Relaxed structures: Ba2HgAsSb

In Ba2HgAsSb, a fraction x of the As atoms was replaced by Bi. Every composition used one cell of 10 atoms with 2 of these sites, and the atoms and the lattice relaxed.

Ba2HgAsSb (P21/m), relaxed in HSE03 (our DFT code):
{"group": "P2_1/m", "cell": {"a": 8.183, "b": 4.749, "c": 10.028, "beta": 106.78}, "sites": [["As", "2e", 0.1648, 0.25, 0.1758], ["Ba", "2e", 0.1861, 0.75, 0.3985], ["Ba", "2e", 0.2283, 0.75, 0.9695], ["Hg", "2e", 0.4932, 0.25, 0.2646], ["Sb", "2e", 0.303, 0.25, 0.6983]]}

Ba2HgAsSb (P21/m), relaxed in BLYP (SIESTA):
{"group": "P2_1/m", "cell": {"a": 8.554, "b": 4.866, "c": 10.396, "beta": 110.45}, "sites": [["As", "2e", 0.1754, 0.25, 0.1861], ["Ba", "2e", 0.1808, 0.75, 0.4016], ["Ba", "2e", 0.2252, 0.75, 0.9799], ["Hg", "2e", 0.4922, 0.75, 0.7487], ["Sb", "2e", 0.2823, 0.25, 0.712]]}

Ba4Hg2BiAsSb2 (Pm), relaxed in PBEsol (our DFT code):
{"group": "Pm", "cell": {"a": 8.461, "b": 4.925, "c": 8.817, "beta": 107.05}, "sites": [["As", "1a", 0.1477, 0, 0.2541], ["Ba", "1a", 0.7696, 0, 0.9936], ["Ba", "1a", 0.8999, 0, 0.4932], ["Ba", "1b", 0.1649, 0.5, 0.9988], ["Ba", "1b", 0.3572, 0.5, 0.4767], ["Bi", "1b", 0.7776, 0.5, 0.7123], ["Hg", "1a", 0.4406, 0, 0.1935], ["Hg", "1b", 0.5037, 0.5, 0.8683], ["Sb", "1a", 0.3067, 0, 0.7886], ["Sb", "1b", 0.6322, 0.5, 0.2209]]}

Ba4Hg2BiAsSb2 (Pm), relaxed in HSE06 (our DFT code):
{"group": "Pm", "cell": {"a": 8.614, "b": 4.91, "c": 9.127, "beta": 107.42}, "sites": [["As", "1a", 0.1508, 0, 0.2479], ["Ba", "1a", 0.7738, 0, 0.9969], ["Ba", "1a", 0.8979, 0, 0.5014], ["Ba", "1b", 0.1675, 0.5, 0.9948], ["Ba", "1b", 0.356, 0.5, 0.4764], ["Bi", "1b", 0.7761, 0.5, 0.7202], ["Hg", "1a", 0.4461, 0, 0.2098], ["Hg", "1b", 0.4992, 0.5, 0.8614], ["Sb", "1a", 0.3039, 0, 0.7789], ["Sb", "1b", 0.6288, 0.5, 0.2122]]}

Ba4Hg2BiAsSb2 (Pm), relaxed in HSE03 (our DFT code):
{"group": "Pm", "cell": {"a": 8.616, "b": 4.917, "c": 9.136, "beta": 107.44}, "sites": [["As", "1a", 0.1507, 0, 0.2482], ["Ba", "1a", 0.7736, 0, 0.9963], ["Ba", "1a", 0.8977, 0, 0.5014], ["Ba", "1b", 0.1677, 0.5, 0.9951], ["Ba", "1b", 0.3556, 0.5, 0.4762], ["Bi", "1b", 0.7765, 0.5, 0.7199], ["Hg", "1a", 0.4465, 0, 0.2104], ["Hg", "1b", 0.499, 0.5, 0.8611], ["Sb", "1a", 0.3034, 0, 0.7791], ["Sb", "1b", 0.6294, 0.5, 0.2123]]}

Ba2HgBiSb (P21/m), relaxed in PBEsol (our DFT code):
{"group": "P2_1/m", "cell": {"a": 8.679, "b": 5.154, "c": 9.009, "beta": 112.15}, "sites": [["Ba", "2e", 0.1386, 0.25, 0.7283], ["Ba", "2e", 0.3126, 0.25, 0.3146], ["Bi", "2e", 0.1057, 0.75, 0.0175], ["Hg", "2e", 0.4365, 0.75, 0.9237], ["Sb", "2e", 0.2683, 0.75, 0.5571]]}

Ba2HgBiSb (P21/m), relaxed in HSE06 (our DFT code):
{"group": "P2_1/m", "cell": {"a": 8.899, "b": 5.195, "c": 9.212, "beta": 112.65}, "sites": [["Ba", "2e", 0.1317, 0.25, 0.7252], ["Ba", "2e", 0.3112, 0.25, 0.3183], ["Bi", "2e", 0.1009, 0.75, 0.015], ["Hg", "2e", 0.4369, 0.75, 0.9223], ["Sb", "2e", 0.2718, 0.75, 0.5627]]}

Ba2HgBiSb (P21/m), relaxed in BLYP (SIESTA):
{"group": "P2_1/m", "cell": {"a": 8.98, "b": 5.332, "c": 9.554, "beta": 112.63}, "sites": [["Ba", "2e", 0.1404, 0.25, 0.7245], ["Ba", "2e", 0.3111, 0.25, 0.3192], ["Bi", "2e", 0.1079, 0.75, 0.0184], ["Hg", "2e", 0.4411, 0.75, 0.9263], ["Sb", "2e", 0.2681, 0.75, 0.5547]]}
